Relaxed structures: Sc6AlN7

Biaxial strain was applied to Sc6AlN7 in the (001) plane. Positive strain is tensile. Indices refer to the conventional cell of the ordered crystal (Immm). On the cubic axes of the simpler crystal in which Al and Sc aren't told apart, (001) is of the type {110}. The atoms and the rest of the lattice relaxed, so that the only stress is the imposed one.

Sc6AlN7 (Immm), relaxed in HSE06:
{"group": "Immm", "cell": {"a": 3.127, "b": 4.46, "c": 21.889}, "sites": [["Al", "2c", 0, 0, 0.5], ["N", "2b", 0, 0.5, 0.5], ["N", "4j", 0, 0.5, 0.0657], ["N", "4j", 0, 0.5, 0.2129], ["N", "4j", 0, 0.5, 0.3582], ["Sc", "4i", 0, 0, 0.0689], ["Sc", "4i", 0, 0, 0.2138], ["Sc", "4i", 0, 0, 0.3597]]}

Sc6AlN7 (Immm), relaxed in r2SCAN+rVV10:
{"group": "Immm", "cell": {"a": 3.128, "b": 4.462, "c": 21.896}, "sites": [["Al", "2c", 0, 0, 0.5], ["N", "2b", 0, 0.5, 0.5], ["N", "4j", 0, 0.5, 0.0655], ["N", "4j", 0, 0.5, 0.2129], ["N", "4j", 0, 0.5, 0.3582], ["Sc", "4i", 0, 0, 0.069], ["Sc", "4i", 0, 0, 0.2138], ["Sc", "4i", 0, 0, 0.3598]]}

Sc6AlN7 (Immm), relaxed in HSE12s:
{"group": "Immm", "cell": {"a": 3.121, "b": 4.451, "c": 21.849}, "sites": [["Al", "2c", 0, 0, 0.5], ["N", "2b", 0, 0.5, 0.5], ["N", "4j", 0, 0.5, 0.0656], ["N", "4j", 0, 0.5, 0.2129], ["N", "4j", 0, 0.5, 0.3582], ["Sc", "4i", 0, 0, 0.0688], ["Sc", "4i", 0, 0, 0.2138], ["Sc", "4i", 0, 0, 0.3598]]}

Sc6AlN7 (Immm), -1.6% biaxial strain in the (001) plane, relaxed in HSE06:
{"group": "Immm", "cell": {"a": 3.077, "b": 4.389, "c": 22.048}, "sites": [["Al", "2c", 0, 0, 0.5], ["N", "2b", 0, 0.5, 0.5], ["N", "4j", 0, 0.5, 0.0655], ["N", "4j", 0, 0.5, 0.2129], ["N", "4j", 0, 0.5, 0.3583], ["Sc", "4i", 0, 0, 0.0687], ["Sc", "4i", 0, 0, 0.2137], ["Sc", "4i", 0, 0, 0.3597]]}

Sc6AlN7 (Immm), -1.6% biaxial strain in the (001) plane, relaxed in PBEsol:
{"group": "Immm", "cell": {"a": 3.067, "b": 4.371, "c": 21.968}, "sites": [["Al", "2c", 0, 0, 0.5], ["N", "2b", 0, 0.5, 0.5], ["N", "4j", 0, 0.5, 0.0658], ["N", "4j", 0, 0.5, 0.213], ["N", "4j", 0, 0.5, 0.3583], ["Sc", "4i", 0, 0, 0.069], ["Sc", "4i", 0, 0, 0.2138], ["Sc", "4i", 0, 0, 0.3596]]}

Sc6AlN7 (Immm), -1.6% biaxial strain in the (001) plane, relaxed in r2SCAN:
{"group": "Immm", "cell": {"a": 3.083, "b": 4.399, "c": 22.097}, "sites": [["Al", "2c", 0, 0, 0.5], ["N", "2b", 0, 0.5, 0.5], ["N", "4j", 0, 0.5, 0.0653], ["N", "4j", 0, 0.5, 0.2129], ["N", "4j", 0, 0.5, 0.3583], ["Sc", "4i", 0, 0, 0.0688], ["Sc", "4i", 0, 0, 0.2137], ["Sc", "4i", 0, 0, 0.3598]]}

Sc6AlN7 (Immm), -1.6% biaxial strain in the (001) plane, relaxed in r2SCAN+rVV10:
{"group": "Immm", "cell": {"a": 3.078, "b": 4.39, "c": 22.058}, "sites": [["Al", "2c", 0, 0, 0.5], ["N", "2b", 0, 0.5, 0.5], ["N", "4j", 0, 0.5, 0.0653], ["N", "4j", 0, 0.5, 0.2129], ["N", "4j", 0, 0.5, 0.3583], ["Sc", "4i", 0, 0, 0.0688], ["Sc", "4i", 0, 0, 0.2138], ["Sc", "4i", 0, 0, 0.3598]]}

Sc6AlN7 (Immm), -1.6% biaxial strain in the (001) plane, relaxed in HSE12s:
{"group": "Immm", "cell": {"a": 3.071, "b": 4.38, "c": 22.005}, "sites": [["Al", "2c", 0, 0, 0.5], ["N", "2b", 0, 0.5, 0.5], ["N", "4j", 0, 0.5, 0.0655], ["N", "4j", 0, 0.5, 0.2129], ["N", "4j", 0, 0.5, 0.3583], ["Sc", "4i", 0, 0, 0.0687], ["Sc", "4i", 0, 0, 0.2137], ["Sc", "4i", 0, 0, 0.3598]]}

Sc6AlN7 (Immm), -0.8% biaxial strain in the (001) plane, relaxed in HSE06:
{"group": "Immm", "cell": {"a": 3.102, "b": 4.424, "c": 21.966}, "sites": [["Al", "2c", 0, 0, 0.5], ["N", "2b", 0, 0.5, 0.5], ["N", "4j", 0, 0.5, 0.0656], ["N", "4j", 0, 0.5, 0.2129], ["N", "4j", 0, 0.5, 0.3583], ["Sc", "4i", 0, 0, 0.0688], ["Sc", "4i", 0, 0, 0.2138], ["Sc", "4i", 0, 0, 0.3597]]}

Sc6AlN7 (Immm), -0.8% biaxial strain in the (001) plane, relaxed in PBEsol:
{"group": "Immm", "cell": {"a": 3.092, "b": 4.407, "c": 21.882}, "sites": [["Al", "2c", 0, 0, 0.5], ["N", "2b", 0, 0.5, 0.5], ["N", "4j", 0, 0.5, 0.0658], ["N", "4j", 0, 0.5, 0.213], ["N", "4j", 0, 0.5, 0.3582], ["Sc", "4i", 0, 0, 0.0691], ["Sc", "4i", 0, 0, 0.2138], ["Sc", "4i", 0, 0, 0.3597]]}

Sc6AlN7 (Immm), -0.8% biaxial strain in the (001) plane, relaxed in r2SCAN:
{"group": "Immm", "cell": {"a": 3.108, "b": 4.435, "c": 22.014}, "sites": [["Al", "2c", 0, 0, 0.5], ["N", "2b", 0, 0.5, 0.5], ["N", "4j", 0, 0.5, 0.0654], ["N", "4j", 0, 0.5, 0.2129], ["N", "4j", 0, 0.5, 0.3582], ["Sc", "4i", 0, 0, 0.0689], ["Sc", "4i", 0, 0, 0.2138], ["Sc", "4i", 0, 0, 0.3598]]}

Sc6AlN7 (Immm), -0.8% biaxial strain in the (001) plane, relaxed in r2SCAN+rVV10:
{"group": "Immm", "cell": {"a": 3.103, "b": 4.426, "c": 21.975}, "sites": [["Al", "2c", 0, 0, 0.5], ["N", "2b", 0, 0.5, 0.5], ["N", "4j", 0, 0.5, 0.0654], ["N", "4j", 0, 0.5, 0.2129], ["N", "4j", 0, 0.5, 0.3582], ["Sc", "4i", 0, 0, 0.0689], ["Sc", "4i", 0, 0, 0.2138], ["Sc", "4i", 0, 0, 0.3598]]}

Sc6AlN7 (Immm), -0.8% biaxial strain in the (001) plane, relaxed in HSE12s:
{"group": "Immm", "cell": {"a": 3.096, "b": 4.416, "c": 21.925}, "sites": [["Al", "2c", 0, 0, 0.5], ["N", "2b", 0, 0.5, 0.5], ["N", "4j", 0, 0.5, 0.0655], ["N", "4j", 0, 0.5, 0.2129], ["N", "4j", 0, 0.5, 0.3583], ["Sc", "4i", 0, 0, 0.0688], ["Sc", "4i", 0, 0, 0.2138], ["Sc", "4i", 0, 0, 0.3598]]}

Sc6AlN7 (Immm), +0.8% biaxial strain in the (001) plane, relaxed in HSE06:
{"group": "Immm", "cell": {"a": 3.152, "b": 4.496, "c": 21.817}, "sites": [["Al", "2c", 0, 0, 0.5], ["N", "2b", 0, 0.5, 0.5], ["N", "4j", 0, 0.5, 0.0658], ["N", "4j", 0, 0.5, 0.2129], ["N", "4j", 0, 0.5, 0.3582], ["Sc", "4i", 0, 0, 0.069], ["Sc", "4i", 0, 0, 0.2138], ["Sc", "4i", 0, 0, 0.3597]]}

Sc6AlN7 (Immm), +0.8% biaxial strain in the (001) plane, relaxed in PBEsol:
{"group": "Immm", "cell": {"a": 3.141, "b": 4.478, "c": 21.724}, "sites": [["Al", "2c", 0, 0, 0.5], ["N", "2b", 0, 0.5, 0.5], ["N", "4j", 0, 0.5, 0.066], ["N", "4j", 0, 0.5, 0.213], ["N", "4j", 0, 0.5, 0.3582], ["Sc", "4i", 0, 0, 0.0692], ["Sc", "4i", 0, 0, 0.2139], ["Sc", "4i", 0, 0, 0.3597]]}

Sc6AlN7 (Immm), +0.8% biaxial strain in the (001) plane, relaxed in r2SCAN:
{"group": "Immm", "cell": {"a": 3.158, "b": 4.506, "c": 21.862}, "sites": [["Al", "2c", 0, 0, 0.5], ["N", "2b", 0, 0.5, 0.5], ["N", "4j", 0, 0.5, 0.0656], ["N", "4j", 0, 0.5, 0.2129], ["N", "4j", 0, 0.5, 0.3582], ["Sc", "4i", 0, 0, 0.069], ["Sc", "4i", 0, 0, 0.2138], ["Sc", "4i", 0, 0, 0.3598]]}

Sc6AlN7 (Immm), +0.8% biaxial strain in the (001) plane, relaxed in r2SCAN+rVV10:
{"group": "Immm", "cell": {"a": 3.153, "b": 4.497, "c": 21.823}, "sites": [["Al", "2c", 0, 0, 0.5], ["N", "2b", 0, 0.5, 0.5], ["N", "4j", 0, 0.5, 0.0656], ["N", "4j", 0, 0.5, 0.2129], ["N", "4j", 0, 0.5, 0.3582], ["Sc", "4i", 0, 0, 0.0691], ["Sc", "4i", 0, 0, 0.2138], ["Sc", "4i", 0, 0, 0.3598]]}

Sc6AlN7 (Immm), +0.8% biaxial strain in the (001) plane, relaxed in HSE12s:
{"group": "Immm", "cell": {"a": 3.146, "b": 4.487, "c": 21.778}, "sites": [["Al", "2c", 0, 0, 0.5], ["N", "2b", 0, 0.5, 0.5], ["N", "4j", 0, 0.5, 0.0657], ["N", "4j", 0, 0.5, 0.2129], ["N", "4j", 0, 0.5, 0.3582], ["Sc", "4i", 0, 0, 0.0689], ["Sc", "4i", 0, 0, 0.2138], ["Sc", "4i", 0, 0, 0.3598]]}

Sc6AlN7 (Immm), +1.6% biaxial strain in the (001) plane, relaxed in HSE06:
{"group": "Immm", "cell": {"a": 3.177, "b": 4.531, "c": 21.75}, "sites": [["Al", "2c", 0, 0, 0.5], ["N", "2b", 0, 0.5, 0.5], ["N", "4j", 0, 0.5, 0.0658], ["N", "4j", 0, 0.5, 0.2129], ["N", "4j", 0, 0.5, 0.3581], ["Sc", "4i", 0, 0, 0.0691], ["Sc", "4i", 0, 0, 0.2139], ["Sc", "4i", 0, 0, 0.3597]]}

Sc6AlN7 (Immm), +1.6% biaxial strain in the (001) plane, relaxed in PBEsol:
{"group": "Immm", "cell": {"a": 3.166, "b": 4.513, "c": 21.652}, "sites": [["Al", "2c", 0, 0, 0.5], ["N", "2b", 0, 0.5, 0.5], ["N", "4j", 0, 0.5, 0.0661], ["N", "4j", 0, 0.5, 0.213], ["N", "4j", 0, 0.5, 0.3581], ["Sc", "4i", 0, 0, 0.0693], ["Sc", "4i", 0, 0, 0.2139], ["Sc", "4i", 0, 0, 0.3597]]}

Sc6AlN7 (Immm), +1.6% biaxial strain in the (001) plane, relaxed in r2SCAN:
{"group": "Immm", "cell": {"a": 3.183, "b": 4.542, "c": 21.794}, "sites": [["Al", "2c", 0, 0, 0.5], ["N", "2b", 0, 0.5, 0.5], ["N", "4j", 0, 0.5, 0.0657], ["N", "4j", 0, 0.5, 0.2129], ["N", "4j", 0, 0.5, 0.3581], ["Sc", "4i", 0, 0, 0.0691], ["Sc", "4i", 0, 0, 0.2138], ["Sc", "4i", 0, 0, 0.3597]]}

Sc6AlN7 (Immm), +1.6% biaxial strain in the (001) plane, relaxed in r2SCAN+rVV10:
{"group": "Immm", "cell": {"a": 3.178, "b": 4.533, "c": 21.754}, "sites": [["Al", "2c", 0, 0, 0.5], ["N", "2b", 0, 0.5, 0.5], ["N", "4j", 0, 0.5, 0.0657], ["N", "4j", 0, 0.5, 0.2129], ["N", "4j", 0, 0.5, 0.3581], ["Sc", "4i", 0, 0, 0.0691], ["Sc", "4i", 0, 0, 0.2139], ["Sc", "4i", 0, 0, 0.3598]]}

Sc6AlN7 (Immm), +1.6% biaxial strain in the (001) plane, relaxed in HSE12s:
{"group": "Immm", "cell": {"a": 3.171, "b": 4.522, "c": 21.712}, "sites": [["Al", "2c", 0, 0, 0.5], ["N", "2b", 0, 0.5, 0.5], ["N", "4j", 0, 0.5, 0.0658], ["N", "4j", 0, 0.5, 0.2129], ["N", "4j", 0, 0.5, 0.3582], ["Sc", "4i", 0, 0, 0.069], ["Sc", "4i", 0, 0, 0.2139], ["Sc", "4i", 0, 0, 0.3598]]}

Sc6AlN7 (Immm), +1.6% biaxial strain in the (001) plane, other dimensions held, relaxed in HSE06:
{"group": "Immm", "cell": {"a": 3.177, "b": 4.531, "c": 21.889}, "sites": [["Al", "2c", 0, 0, 0.5], ["N", "2b", 0, 0.5, 0.5], ["N", "4j", 0, 0.5, 0.0658], ["N", "4j", 0, 0.5, 0.2129], ["N", "4j", 0, 0.5, 0.3581], ["Sc", "4i", 0, 0, 0.069], ["Sc", "4i", 0, 0, 0.2138], ["Sc", "4i", 0, 0, 0.3597]]}

Sc6AlN7 (Immm), +1.6% biaxial strain in the (001) plane, other dimensions held, relaxed in PBEsol:
{"group": "Immm", "cell": {"a": 3.166, "b": 4.513, "c": 21.8}, "sites": [["Al", "2c", 0, 0, 0.5], ["N", "2b", 0, 0.5, 0.5], ["N", "4j", 0, 0.5, 0.0661], ["N", "4j", 0, 0.5, 0.213], ["N", "4j", 0, 0.5, 0.3581], ["Sc", "4i", 0, 0, 0.0692], ["Sc", "4i", 0, 0, 0.2139], ["Sc", "4i", 0, 0, 0.3596]]}

Sc6AlN7 (Immm), +1.6% biaxial strain in the (001) plane, other dimensions held, relaxed in r2SCAN:
{"group": "Immm", "cell": {"a": 3.183, "b": 4.542, "c": 21.936}, "sites": [["Al", "2c", 0, 0, 0.5], ["N", "2b", 0, 0.5, 0.5], ["N", "4j", 0, 0.5, 0.0656], ["N", "4j", 0, 0.5, 0.2129], ["N", "4j", 0, 0.5, 0.3581], ["Sc", "4i", 0, 0, 0.069], ["Sc", "4i", 0, 0, 0.2138], ["Sc", "4i", 0, 0, 0.3597]]}

Sc6AlN7 (Immm), +1.6% biaxial strain in the (001) plane, other dimensions held, relaxed in r2SCAN+rVV10:
{"group": "Immm", "cell": {"a": 3.178, "b": 4.533, "c": 21.896}, "sites": [["Al", "2c", 0, 0, 0.5], ["N", "2b", 0, 0.5, 0.5], ["N", "4j", 0, 0.5, 0.0657], ["N", "4j", 0, 0.5, 0.2129], ["N", "4j", 0, 0.5, 0.3581], ["Sc", "4i", 0, 0, 0.0691], ["Sc", "4i", 0, 0, 0.2138], ["Sc", "4i", 0, 0, 0.3597]]}

Sc6AlN7 (Immm), +1.6% biaxial strain in the (001) plane, other dimensions held, relaxed in HSE12s:
{"group": "Immm", "cell": {"a": 3.171, "b": 4.522, "c": 21.849}, "sites": [["Al", "2c", 0, 0, 0.5], ["N", "2b", 0, 0.5, 0.5], ["N", "4j", 0, 0.5, 0.0658], ["N", "4j", 0, 0.5, 0.2129], ["N", "4j", 0, 0.5, 0.3582], ["Sc", "4i", 0, 0, 0.0689], ["Sc", "4i", 0, 0, 0.2138], ["Sc", "4i", 0, 0, 0.3597]]}
